Relaxed structures: SnS2

The amount of P in strained SnS2 was varied, by putting it in place of one S atom in cells of 27, 12 and 6 atoms. In each cell the atoms and the lattice normal to the strained plane relaxed.

P substituting for S in SnS2 (P-3m1), under -1.6% of biaxial strain in the (0001) plane, 5.56% P, spin-polarized, relaxed in PBE+D3(BJ):
{"group": "R3m", "cell": {"a": 10.826, "c": 17.237}, "sites": [["P", "3a", 0, 0, 0.7976], ["S", "3a", 0, 0, 0.1359], ["S", "3a", 0, 0, 0.4714], ["S", "9b", 0.221, 0.442, 0.9748], ["S", "9b", 0.2214, 0.1107, 0.9752], ["S", "9b", 0.2214, 0.1107, 0.6453], ["S", "18c", 0.0058, 0.3356, 0.1355], ["Sn", "9b", 0.1106, 0.5553, 0.5515], ["Sn", "9b", 0.1108, 0.5554, 0.2244], ["Sn", "9b", 0.1109, 0.2219, 0.2229]]}

P substituting for S in SnS2 (P-3m1), under -1.6% of biaxial strain in the (0001) plane, 12.5% P, relaxed in PBE+D3(BJ):
12
Lattice="-1.6195 3.2319 -5.5482 1.9892 -3.0184 -5.5482 -7.2183 -0.0006 0.2294" pbc="T T T"
Sn -6.852 0.228 -10.794
S -3.483 -2.056 -6.963
S 0.177 -1.982 -7.011
S -5.326 1.137 -6.963
S -1.631 1.142 -6.945
Sn -3.429 0.104 -5.444
Sn -7.022 0.095 -5.245
S -1.607 -0.961 -4.002
S -3.44 2.214 -4.002
S -6.965 2.229 -3.865
P -5.115 -0.87 -3.779
Sn -3.617 -0.005 0.04

P substituting for S in SnS2 (P-3m1), under -1.6% of biaxial strain in the (0001) plane, 25% P, relaxed in PBE+D3(BJ):
6
Lattice="3.6086 0 0 -1.8043 3.1252 0 0 0 11.8" pbc="T T T"
P 0 2.083 1.656
S 1.804 1.042 4.391
Sn 0 0 5.9
S 0 2.083 7.4
S 1.804 1.042 10.207
Sn 0 0 11.747
